Orthorhombic Li3PbC2 from first principles

Li3PbC2 was modelled from Li3SiC2 (Imm2; itself made from LiC by substitution) by replacing Si by Sn, then replacing Sn by Pb.

We optimised the atoms and lattice with plane-wave PBE in VASP, keeping the symmetry. We then ran r2SCAN (VASP) on the result.

Computing times, on virtual CPUs of a shared server
Method | k-points | One run
PBE (VASP) | 7×7×7 | 5.6 min on 2 CPUs
r2SCAN (VASP) | 7×7×7 | 5.7 min on 6 CPUs
One run is the wall time to compute the 12-atom cell from scratch, at fixed geometry with those k-points, plus any analysis of its bands, orbitals and charges, which differs between methods.

A machine-learned potential finds that this structure, once disturbed, distorts and gains at least 123 meV per atom. The density of states is a broadened average over interpolated bands, and can be 20% or more from the value at the Fermi level itself. The formation energy's elemental references include diamond-cubic C.

The crystal is orthorhombic (Imm2). Its primitive cell in extended XYZ format, in Å:
12
Lattice="-3.9507 0 0 0 5.4441 0 1.9753 -2.722 -9.6391" pbc="T T T"
Li -1.975 1.287 -7.197
Li 0 1.359 -8.932
Li 0 4.21 -4.215
Li -1.975 -1.287 -7.197
Li 0 -1.359 -8.932
Li 0 1.234 -4.215
C -1.975 2.722 -8.71
C 0 0 -5.862
C 0 0 -7.125
C -1.975 2.722 -0.892
Pb -1.975 2.722 -2.952
Pb 0 0 -1.243

Property | Method and value
Formation energy (eV/atom) | PBE gives 0.488
Volume per atom (Å³) | PBE gives 17.28
Density of states within 0.4 eV of E_F (states/eV per atom) | PBE gives 0.25, r2SCAN gives 0.21

It has no band gap in PBE. The machine-learned potential PET-OMAD-S has no result, as it relaxes the parent to another structure.

In PBE it is unstable against its elements.